Relaxed structures: Ca2RuCuO6

In Ca2RuCuO6, a fraction x of the Ca atoms was replaced by Sr. Every composition used one cell of 10 atoms with 2 of these sites, and the atoms and the lattice relaxed.

Ca2RuCuO6 (R3), spin-polarized, relaxed in r2SCAN (VASP) (doubtful):
{"group": "R3", "cell": {"a": 5.467, "c": 13.063}, "sites": [["Ca", "3a", 0, 0, 0.2485], ["Ca", "3a", 0, 0, 0.7481], ["Cu", "3a", 0, 0, 0.9914], ["O", "9b", 0.0888, 0.3334, 0.5639], ["O", "9b", 0.0923, 0.7421, 0.0641], ["Ru", "3a", 0, 0, 0.4893]]}

SrCaRuCuO6 (R3), spin-polarized, relaxed in r2SCAN (VASP) (doubtful):
{"group": "R3", "cell": {"a": 5.52, "c": 13.22}, "sites": [["Ca", "3a", 0, 0, 0.2373], ["Cu", "3a", 0, 0, 0.9857], ["O", "9b", 0.0068, 0.4323, 0.2356], ["O", "9b", 0.1168, 0.7764, 0.0695], ["Ru", "3a", 0, 0, 0.486], ["Sr", "3a", 0, 0, 0.7368]]}
